Relaxed structures: NbWMo2S8

One point defect at a time was put into NbWMo2S8: S vacancy (site 5 of 8); W-on-Mo antisite (site 2 of 2). The perfect cell has 36 atoms. Its lattice was held, and the atoms relaxed.

A neutral S vacancy (site 5 of 8) in NbWMo2S8 (P3m1), 36-atom cell, relaxed in PBE+D3(BJ) (VASP):
{"group": "P31m", "cell": {"a": 5.519, "c": 24.011}, "sites": [["Mo", "1a", 0, 0, 0.1243], ["Mo", "2b", "1/3", "2/3", 0.1242], ["Mo", "3c", 0, 0.663, 0.8745], ["Nb", "1a", 0, 0, 0.6265], ["Nb", "2b", "1/3", "2/3", 0.6261], ["S", "1a", 0, 0, 0.3101], ["S", "1a", 0, 0, 0.4403], ["S", "1a", 0, 0, 0.9359], ["S", "2b", "1/3", "2/3", 0.3101], ["S", "2b", "1/3", "2/3", 0.4403], ["S", "2b", "1/3", "2/3", 0.8099], ["S", "2b", "1/3", "2/3", 0.9396], ["S", "3c", 0, 0.6663, 0.6932], ["S", "3c", 0, 0.6665, 0.1888], ["S", "3c", 0, 0.6669, 0.5595], ["S", "3c", 0, 0.6671, 0.0596], ["W", "3c", 0, 0.6667, 0.3752]]}

A neutral W-on-Mo antisite (site 2 of 2) in NbWMo2S8 (P3m1), 36-atom cell, relaxed in PBE+D3(BJ) (VASP):
{"group": "P31m", "cell": {"a": 5.519, "c": 24.011}, "sites": [["Mo", "2b", "1/3", "2/3", 0.8751], ["Mo", "3c", 0, 0.3333, 0.1248], ["Nb", "3c", 0, 0.3333, 0.6252], ["S", "1a", 0, 0, 0.0602], ["S", "1a", 0, 0, 0.1894], ["S", "1a", 0, 0, 0.5584], ["S", "1a", 0, 0, 0.692], ["S", "2b", "1/3", "2/3", 0.0602], ["S", "2b", "1/3", "2/3", 0.1894], ["S", "2b", "1/3", "2/3", 0.5584], ["S", "2b", "1/3", "2/3", 0.692], ["S", "3c", 0, 0.3329, 0.9398], ["S", "3c", 0, 0.3329, 0.8103], ["S", "3c", 0, 0.3333, 0.44], ["S", "3c", 0, "1/3", 0.3099], ["W", "1a", 0, 0, 0.3749], ["W", "1a", 0, 0, 0.8751], ["W", "2b", "1/3", "2/3", 0.3749]]}
